Computed properties of TaNi2Al5 (I4/mmm)

The starting structure is a calculated one from the Alexandria database (agm002134261).

How was it computed?
We optimised the atoms and lattice with plane-wave r2SCAN in our DFT code, keeping the symmetry. For comparison we relaxed it with PBEsol (our DFT code) and the machine-learned potential PET-OMat-S.

Computing times, on virtual CPUs of a shared AMD EPYC server
Method | k-points | One run
r2SCAN (our DFT code) | 9×9×9 | 45 s on 1 CPU
r2SCAN (VASP) | 9×9×9 | not given
PBEsol (our DFT code) | 9×9×9 | 38 s on 1 CPU
r2SCAN+rVV10 (our DFT code) | 9×9×9 | 33 s on 1 CPU
HSE06 (our DFT code) | 9×9×9 | 66 s on 8 CPUs
PET-OMat-S | n/a | under 1 s on 1 CPU
One run is the wall time to compute the 8-atom cell from scratch, at fixed geometry with those k-points, plus any analysis of its bands, orbitals and charges, which differs between methods.

The properties listed below are for a state with no moment on Ni. The density of states is a broadened average over interpolated bands, and can be 20% or more from the value at the Fermi level itself.

Where are the atoms?
The crystal is tetragonal (I4/mmm). Its primitive cell in JSON:
{"lattice_angstrom": [[0.0, -3.9386, 0.0], [-3.9386, 0.0, 0.0], [-1.9693, 1.9693, -7.0801]], "species": ["Al", "Al", "Al", "Al", "Al", "Ni", "Ni", "Ta"], "fractional": [[0.5, 0.5, 0.0], [0.354, 0.146, 0.7081], [0.646, 0.854, 0.2919], [0.854, 0.646, 0.7081], [0.146, 0.354, 0.2919], [0.7566, 0.2434, 0.5132], [0.2434, 0.7566, 0.4868], [0.0, 0.0, 0.0]]}

What is known of its stability?
At 0 K, PBEsol finds no imaginary vibration at the zone centre.

What does the calculation predict?
Property | r2SCAN | PBEsol | PET-OMat-S
Formation energy (eV/atom) | −0.501 | −0.473 | −0.465
Volume per atom (Å³) | 13.73 | 13.70 | 14.03
Bulk modulus (GPa) | n/a | 150 | 137
Density of states at E_F (states/eV per atom) | 0.26 | 0.29 | n/a
Shear modulus (GPa) | n/a | 91 | 76
Debye temperature from elasticity (K) | n/a | 515 | 472
Highest phonon at Γ (cm⁻¹) | n/a | 371 | 363

It has no band gap in r2SCAN. It has none in HSE06 either. The force field EAM has no result, as it relaxes the parent to another structure.